Relaxed structures: CoNi3Ge2Si2

A uniaxial stress strained CoNi3Ge2Si2 along [010]. Positive strain is tensile. Indices refer to the conventional cell of the ordered crystal (Pmm2). On the tetragonal axes of the simpler crystal in which Co and Ni aren't told apart, [010] is of the type <100>. The atoms and the rest of the lattice relaxed, so that the only stress is the imposed one.

CoNi3Ge2Si2 (Pmm2), relaxed in PBEsol (VASP):
{"group": "Pmm2", "cell": {"a": 3.064, "b": 3.28, "c": 19.006}, "sites": [["Co", "1d", 0.5, 0.5, 0.3374], ["Co", "1d", 0.5, 0.5, 0.5893], ["Ge", "1a", 0, 0, 0.036], ["Ge", "1a", 0, 0, 0.2948], ["Ge", "1d", 0.5, 0.5, 0.2087], ["Ge", "1d", 0.5, 0.5, 0.464], ["Ni", "1a", 0, 0, 0.16], ["Ni", "1a", 0, 0, 0.42], ["Ni", "1a", 0, 0, 0.6683], ["Ni", "1a", 0, 0, 0.9091], ["Ni", "1d", 0.5, 0.5, 0.081], ["Ni", "1d", 0.5, 0.5, 0.8335], ["Si", "1a", 0, 0, 0.5461], ["Si", "1a", 0, 0, 0.7879], ["Si", "1d", 0.5, 0.5, 0.7096], ["Si", "1d", 0.5, 0.5, 0.9544]]}

CoNi3Ge2Si2 (Pmm2), -1.2% uniaxial strain along [010], relaxed in r2SCAN (VASP):
{"group": "Pmm2", "cell": {"a": 3.134, "b": 3.244, "c": 18.934}, "sites": [["Co", "1d", 0.5, 0.5, 0.3368], ["Co", "1d", 0.5, 0.5, 0.5894], ["Ge", "1a", 0, 0, 0.0358], ["Ge", "1a", 0, 0, 0.2947], ["Ge", "1d", 0.5, 0.5, 0.2089], ["Ge", "1d", 0.5, 0.5, 0.4641], ["Ni", "1a", 0, 0, 0.1601], ["Ni", "1a", 0, 0, 0.4203], ["Ni", "1a", 0, 0, 0.6684], ["Ni", "1a", 0, 0, 0.9091], ["Ni", "1d", 0.5, 0.5, 0.0807], ["Ni", "1d", 0.5, 0.5, 0.8337], ["Si", "1a", 0, 0, 0.5461], ["Si", "1a", 0, 0, 0.7876], ["Si", "1d", 0.5, 0.5, 0.7098], ["Si", "1d", 0.5, 0.5, 0.9546]]}

CoNi3Ge2Si2 (Pmm2), -1.2% uniaxial strain along [010], relaxed in PBEsol (VASP):
{"group": "Pmm2", "cell": {"a": 3.1, "b": 3.241, "c": 19.011}, "sites": [["Co", "1d", 0.5, 0.5, 0.3373], ["Co", "1d", 0.5, 0.5, 0.5893], ["Ge", "1a", 0, 0, 0.0359], ["Ge", "1a", 0, 0, 0.2948], ["Ge", "1d", 0.5, 0.5, 0.2088], ["Ge", "1d", 0.5, 0.5, 0.464], ["Ni", "1a", 0, 0, 0.1599], ["Ni", "1a", 0, 0, 0.42], ["Ni", "1a", 0, 0, 0.6683], ["Ni", "1a", 0, 0, 0.9091], ["Ni", "1d", 0.5, 0.5, 0.081], ["Ni", "1d", 0.5, 0.5, 0.8336], ["Si", "1a", 0, 0, 0.5461], ["Si", "1a", 0, 0, 0.7878], ["Si", "1d", 0.5, 0.5, 0.7096], ["Si", "1d", 0.5, 0.5, 0.9545]]}

CoNi3Ge2Si2 (Pmm2), -2.4% uniaxial strain along [010], relaxed in r2SCAN (VASP):
{"group": "Pmm2", "cell": {"a": 3.173, "b": 3.205, "c": 18.932}, "sites": [["Co", "1d", 0.5, 0.5, 0.3367], ["Co", "1d", 0.5, 0.5, 0.5895], ["Ge", "1a", 0, 0, 0.0357], ["Ge", "1a", 0, 0, 0.2947], ["Ge", "1d", 0.5, 0.5, 0.2089], ["Ge", "1d", 0.5, 0.5, 0.4641], ["Ni", "1a", 0, 0, 0.16], ["Ni", "1a", 0, 0, 0.4203], ["Ni", "1a", 0, 0, 0.6684], ["Ni", "1a", 0, 0, 0.9091], ["Ni", "1d", 0.5, 0.5, 0.0807], ["Ni", "1d", 0.5, 0.5, 0.8337], ["Si", "1a", 0, 0, 0.546], ["Si", "1a", 0, 0, 0.7877], ["Si", "1d", 0.5, 0.5, 0.7099], ["Si", "1d", 0.5, 0.5, 0.9547]]}

CoNi3Ge2Si2 (Pmm2), -2.4% uniaxial strain along [010], relaxed in PBEsol (VASP):
{"group": "Pmm2", "cell": {"a": 3.142, "b": 3.201, "c": 19.005}, "sites": [["Co", "1d", 0.5, 0.5, 0.3372], ["Co", "1d", 0.5, 0.5, 0.5894], ["Ge", "1a", 0, 0, 0.0358], ["Ge", "1a", 0, 0, 0.2948], ["Ge", "1d", 0.5, 0.5, 0.2088], ["Ge", "1d", 0.5, 0.5, 0.464], ["Ni", "1a", 0, 0, 0.1598], ["Ni", "1a", 0, 0, 0.42], ["Ni", "1a", 0, 0, 0.6683], ["Ni", "1a", 0, 0, 0.9091], ["Ni", "1d", 0.5, 0.5, 0.0811], ["Ni", "1d", 0.5, 0.5, 0.8336], ["Si", "1a", 0, 0, 0.5461], ["Si", "1a", 0, 0, 0.7878], ["Si", "1d", 0.5, 0.5, 0.7096], ["Si", "1d", 0.5, 0.5, 0.9546]]}

CoNi3Ge2Si2 (Pmm2), -3.6% uniaxial strain along [010], relaxed in r2SCAN (VASP):
{"group": "Pmm2", "cell": {"a": 3.165, "b": 3.212, "c": 18.932}, "sites": [["Co", "1d", 0.5, 0.5, 0.4105], ["Co", "1d", 0.5, 0.5, 0.6633], ["Ge", "1a", 0, 0, 0.7053], ["Ge", "1a", 0, 0, 0.9643], ["Ge", "1d", 0.5, 0.5, 0.5359], ["Ge", "1d", 0.5, 0.5, 0.7912], ["Ni", "1a", 0, 0, 0.0909], ["Ni", "1a", 0, 0, 0.3316], ["Ni", "1a", 0, 0, 0.5797], ["Ni", "1a", 0, 0, 0.84], ["Ni", "1d", 0.5, 0.5, 0.1663], ["Ni", "1d", 0.5, 0.5, 0.9192], ["Si", "1a", 0, 0, 0.2123], ["Si", "1a", 0, 0, 0.4541], ["Si", "1d", 0.5, 0.5, 0.0453], ["Si", "1d", 0.5, 0.5, 0.2901]]}

CoNi3Ge2Si2 (Pmm2), -3.6% uniaxial strain along [010], relaxed in PBEsol (VASP):
{"group": "Pmm2", "cell": {"a": 3.162, "b": 3.183, "c": 19.001}, "sites": [["Co", "1d", 0.5, 0.5, 0.4106], ["Co", "1d", 0.5, 0.5, 0.6628], ["Ge", "1a", 0, 0, 0.7053], ["Ge", "1a", 0, 0, 0.9642], ["Ge", "1d", 0.5, 0.5, 0.536], ["Ge", "1d", 0.5, 0.5, 0.7912], ["Ni", "1a", 0, 0, 0.0909], ["Ni", "1a", 0, 0, 0.3317], ["Ni", "1a", 0, 0, 0.5801], ["Ni", "1a", 0, 0, 0.8402], ["Ni", "1d", 0.5, 0.5, 0.1664], ["Ni", "1d", 0.5, 0.5, 0.9189], ["Si", "1a", 0, 0, 0.2121], ["Si", "1a", 0, 0, 0.454], ["Si", "1d", 0.5, 0.5, 0.0454], ["Si", "1d", 0.5, 0.5, 0.2904]]}

CoNi3Ge2Si2 (Pmm2), -3.6% uniaxial strain along [010], other dimensions held, relaxed in r2SCAN (VASP):
{"group": "Pmm2", "cell": {"a": 3.092, "b": 3.165, "c": 18.942}, "sites": [["Co", "1d", 0.5, 0.5, 0.3372], ["Co", "1d", 0.5, 0.5, 0.5896], ["Ge", "1a", 0, 0, 0.0354], ["Ge", "1a", 0, 0, 0.2945], ["Ge", "1d", 0.5, 0.5, 0.2091], ["Ge", "1d", 0.5, 0.5, 0.4646], ["Ni", "1a", 0, 0, 0.1596], ["Ni", "1a", 0, 0, 0.4199], ["Ni", "1a", 0, 0, 0.6683], ["Ni", "1a", 0, 0, 0.9089], ["Ni", "1d", 0.5, 0.5, 0.081], ["Ni", "1d", 0.5, 0.5, 0.8338], ["Si", "1a", 0, 0, 0.5459], ["Si", "1a", 0, 0, 0.7874], ["Si", "1d", 0.5, 0.5, 0.71], ["Si", "1d", 0.5, 0.5, 0.9547]]}

CoNi3Ge2Si2 (Pmm2), -3.6% uniaxial strain along [010], other dimensions held, relaxed in PBEsol (VASP):
{"group": "Pmm2", "cell": {"a": 3.064, "b": 3.162, "c": 19.006}, "sites": [["Co", "1d", 0.5, 0.5, 0.3377], ["Co", "1d", 0.5, 0.5, 0.5895], ["Ge", "1a", 0, 0, 0.0355], ["Ge", "1a", 0, 0, 0.2946], ["Ge", "1d", 0.5, 0.5, 0.2091], ["Ge", "1d", 0.5, 0.5, 0.4645], ["Ni", "1a", 0, 0, 0.1594], ["Ni", "1a", 0, 0, 0.4196], ["Ni", "1a", 0, 0, 0.6682], ["Ni", "1a", 0, 0, 0.9089], ["Ni", "1d", 0.5, 0.5, 0.0813], ["Ni", "1d", 0.5, 0.5, 0.8337], ["Si", "1a", 0, 0, 0.546], ["Si", "1a", 0, 0, 0.7876], ["Si", "1d", 0.5, 0.5, 0.7098], ["Si", "1d", 0.5, 0.5, 0.9546]]}
